Crystal record: IrRh5Pt4 (P4/mmm)

The starting structure is a calculated one from the Alexandria database (agm003639085).

How was it computed?
We optimised the atoms and lattice with plane-wave r2SCAN in VASP, keeping the symmetry. We then ran the hybrid HSE06 (VASP) on the result. For comparison we relaxed it with PBEsol (VASP) and the machine-learned potential SevenNet-l3i5.

Computing times, on virtual CPUs of a shared Intel Xeon server
Method | k-points | One run
r2SCAN (VASP) | 11×11×2 | not given
PBEsol (VASP) | 11×11×2 | not given
TPSS (Quantum ESPRESSO) | 11×11×2 | 13 min on 16 CPUs
HSE06 (VASP) | 12×12×2 | not given
SevenNet-l3i5 | n/a | under 1 s on 1 CPU
One run is the wall time to compute the 10-atom cell from scratch, at fixed geometry with those k-points, plus any analysis of its bands, orbitals and charges, which differs between methods. HSE06 (VASP) takes its exact exchange from every second k-point along each axis.

HSE06 tends to make a metal's bands too wide and its moments too large, so a GGA is often nearer to measurement. The density of states is a broadened average over interpolated bands, and can be 20% or more from the value at the Fermi level itself.

Where are the atoms?
data_IrRh5Pt4
_symmetry_space_group_name_H-M 'P4/mmm'
_symmetry_Int_Tables_number 123
_cell_length_a 2.734
_cell_length_b 2.734
_cell_length_c 19.314
_cell_angle_alpha 90
_cell_angle_beta 90
_cell_angle_gamma 90
loop_
_atom_site_label
_atom_site_fract_x
_atom_site_fract_y
_atom_site_fract_z
Rh1 0 0 0
Rh2 0 0 0.2
Rh3 0 0 0.4037
Ir1 0.5 0.5 0.5
Pt1 0.5 0.5 0.1003
Pt2 0.5 0.5 0.3009

What does the calculation predict?
Method | Formation energy (eV/atom) | Bulk modulus (GPa) | Density of states within 0.4 eV of E_F (states/eV per atom) | Shear modulus (GPa)
r2SCAN | −0.025 | n/a | 1.45 | n/a
PBEsol | −0.024 | 303 | 1.46 | 141
SevenNet-l3i5 | −0.039 | 261 | n/a | 79
HSE06 | n/a | n/a | 0.95 | n/a

What is known of its stability?
At 0 K, PBEsol finds no imaginary vibration at the zone centre.